Relaxed structures: InGa3As4

In InGa3As4, a fraction x of the In atoms was replaced by Al. Every composition used one cell of 16 atoms with 2 of these sites, and the atoms and the lattice relaxed.

InGa3As4 (Cm), relaxed in PBE (VASP):
{"group": "Cm", "cell": {"a": 7.169, "b": 4.148, "c": 13.784, "beta": 100.06}, "sites": [["As", "2a", 0.061, 0.5, 0.6838], ["As", "2a", 0.0665, 0, 0.1981], ["As", "2a", 0.3085, 0, 0.9255], ["As", "2a", 0.3138, 0.5, 0.4409], ["Ga", "2a", 0, 0.5, 0.5001], ["Ga", "2a", 0.2471, 0, 0.7427], ["Ga", "2a", 0.2528, 0.5, 0.2573], ["In", "2a", 0.0003, 0, 0.0015]]}

AlGa3As4 (Cm), relaxed in PBE (VASP):
{"group": "Cm", "cell": {"a": 7.032, "b": 4.066, "c": 13.465, "beta": 100.08}, "sites": [["Al", "2a", 0.4998, 0.5, 0.9996], ["As", "2a", 0.0624, 0, 0.1869], ["As", "2a", 0.0626, 0.5, 0.6876], ["As", "2a", 0.3125, 0.5, 0.4374], ["As", "2a", 0.3128, 0, 0.9384], ["Ga", "2a", 0.25, 0.5, 0.2499], ["Ga", "2a", 0.2501, 0, 0.7503], ["Ga", "2a", 0.4999, 0, 0.4999]]}
